ScPSe (I4/mmm)

This crystal was derived from ScAsSe (I4/mmm) by replacing As by P.

Structure relaxed by PBEsol in our DFT code. Also run on that structure: the hybrid HSE06 (VASP). Relaxed separately: the machine-learned potential PET-OMat-S.

Computing times, on virtual CPUs of a shared AMD EPYC server
Method | k-points | One run
PBEsol (our DFT code) | 9×9×9 | 23 s on 1 CPU
HSE06 (VASP) | 8×8×8 | not given
PET-OMat-S | n/a | under 1 s on 1 CPU
One run is the wall time to compute the 6-atom cell from scratch, at fixed geometry with those k-points, plus any analysis of its bands, orbitals and charges, which differs between methods. HSE06 (VASP) takes its exact exchange from every second k-point along each axis.

A machine-learned potential finds that this structure, once disturbed, distorts and gains at least 23 meV per atom. PBEsol: This metal's shear constants change too much with the k-mesh or smearing to give. The formation energy's elemental references include orthorhombic P. HSE06 tends to make a metal's bands too wide and its moments too large, so a GGA is often nearer to measurement. The density of states is a broadened average over interpolated bands, and can be 20% or more from the value at the Fermi level itself. A review of the runs doubts the density of states, as the k-mesh, or the interpolation on it, may be too coarse.

{"space_group": "I4/mmm (No. 139)", "abc_angstrom": [3.56, 3.56, 16.588], "angles": [90, 90, 90], "sites": [["Sc", "4e", 0, 0, 0.1321], ["P", "4c", 0, 0.5, 0], ["Se", "4e", 0, 0, 0.3122]]}

Property | Method and value
Formation energy (eV/atom) | PBEsol gives −1.307, PET-OMat-S gives −1.215
Volume per atom (Å³) | PBEsol gives 17.52, PET-OMat-S gives 18.33
Bulk modulus (GPa) | PBEsol gives 96, PET-OMat-S gives 79
Density of states at E_F (states/eV per atom) | PBEsol gives 0.14, HSE06 gives 0.04

It has no band gap in PBEsol, and the states at the Fermi level are mainly Se p and P p. It has none in HSE06 either. With 13×13×13 k-points in place of 9×9×9, PBEsol gives a density of states at E_F of 0.20 states/eV per atom. r2SCAN in our DFT code has no result, as it relaxes the crystal to another structure. The hybrid HSE12s in our DFT code has no result, as it relaxes the crystal to another structure.

At 0 K, PBEsol finds it unstable, with imaginary vibration at the zone centre (down to 303i cm⁻¹).